Relaxed structures: Ga6AsSb5

In Ga6AsSb5, every Ga atom was replaced by Al or In. Each began in the structure of Ga6AsSb5, and the atoms and the lattice relaxed within its symmetry.

Ga6AsSb5 (Pmm2), relaxed in LDA (SIESTA):
{"group": "Pmm2", "cell": {"a": 4.259, "b": 12.802, "c": 5.998}, "sites": [["As", "1b", 0, 0.5, 0.2491], ["Ga", "1a", 0, 0, 0.006], ["Ga", "1d", 0.5, 0.5, 0.4742], ["Ga", "2g", 0, 0.3443, 0.006], ["Ga", "2h", 0.5, 0.1691, 0.5054], ["Sb", "1c", 0.5, 0, 0.7513], ["Sb", "2g", 0, 0.1716, 0.2496], ["Sb", "2h", 0.5, 0.3393, 0.7487]]}

Al6AsSb5 (Pmm2), relaxed in PBEsol (VASP):
{"group": "Pmm2", "cell": {"a": 4.309, "b": 12.939, "c": 6.068}, "sites": [["Al", "1a", 0, 0, 0.0059], ["Al", "1d", 0.5, 0.5, 0.4716], ["Al", "2g", 0, 0.3457, 0.0069], ["Al", "2h", 0.5, 0.1695, 0.5052], ["As", "1b", 0, 0.5, 0.2506], ["Sb", "1c", 0.5, 0, 0.7515], ["Sb", "2g", 0, 0.1723, 0.2492], ["Sb", "2h", 0.5, 0.3402, 0.7489]]}

Al6AsSb5 (Pmm2), relaxed in LDA (SIESTA):
{"group": "Pmm2", "cell": {"a": 4.286, "b": 12.868, "c": 6.037}, "sites": [["Al", "1a", 0, 0, 0.0056], ["Al", "1d", 0.5, 0.5, 0.4726], ["Al", "2g", 0, 0.3452, 0.0065], ["Al", "2h", 0.5, 0.1693, 0.5051], ["As", "1b", 0, 0.5, 0.2505], ["Sb", "1c", 0.5, 0, 0.7515], ["Sb", "2g", 0, 0.172, 0.2493], ["Sb", "2h", 0.5, 0.34, 0.7489]]}

In6AsSb5 (Pmm2), relaxed in LDA (SIESTA):
{"group": "Pmm2", "cell": {"a": 4.535, "b": 13.638, "c": 6.391}, "sites": [["As", "1b", 0, 0.5, 0.2501], ["In", "1a", 0, 0, 0.0064], ["In", "1d", 0.5, 0.5, 0.4755], ["In", "2g", 0, 0.3436, 0.0054], ["In", "2h", 0.5, 0.1689, 0.5051], ["Sb", "1c", 0.5, 0, 0.7515], ["Sb", "2g", 0, 0.1714, 0.2492], ["Sb", "2h", 0.5, 0.339, 0.7485]]}

In6AsSb5 (Pmm2), held on the lattice of Ga6AsSb5, relaxed in r2SCAN (VASP):
{"group": "Pmm2", "cell": {"a": 4.289, "b": 12.874, "c": 6.038}, "sites": [["As", "1b", 0, 0.5, 0.2523], ["In", "1a", 0, 0, 0.0117], ["In", "1d", 0.5, 0.5, 0.469], ["In", "2g", 0, 0.345, 0.0036], ["In", "2h", 0.5, 0.1684, 0.5066], ["Sb", "1c", 0.5, 0, 0.7548], ["Sb", "2g", 0, 0.1733, 0.2488], ["Sb", "2h", 0.5, 0.3403, 0.7471]]}

In6AsSb5 (Pmm2), held on the lattice of Ga6AsSb5, relaxed in PBEsol (VASP):
{"group": "Pmm2", "cell": {"a": 4.275, "b": 12.852, "c": 6.019}, "sites": [["As", "1b", 0, 0.5, 0.2528], ["In", "1a", 0, 0, 0.013], ["In", "1d", 0.5, 0.5, 0.4697], ["In", "2g", 0, 0.3454, 0.0032], ["In", "2h", 0.5, 0.1679, 0.5065], ["Sb", "1c", 0.5, 0, 0.7557], ["Sb", "2g", 0, 0.1737, 0.2484], ["Sb", "2h", 0.5, 0.3399, 0.7464]]}

In6AsSb5 (Pmm2), held on the lattice of Ga6AsSb5, relaxed in LDA (SIESTA):
{"group": "Pmm2", "cell": {"a": 4.259, "b": 12.802, "c": 5.997}, "sites": [["As", "1b", 0, 0.5, 0.253], ["In", "1a", 0, 0, 0.0111], ["In", "1d", 0.5, 0.5, 0.4711], ["In", "2g", 0, 0.3449, 0.0038], ["In", "2h", 0.5, 0.1683, 0.506], ["Sb", "1c", 0.5, 0, 0.7543], ["Sb", "2g", 0, 0.1732, 0.2482], ["Sb", "2h", 0.5, 0.3398, 0.7472]]}
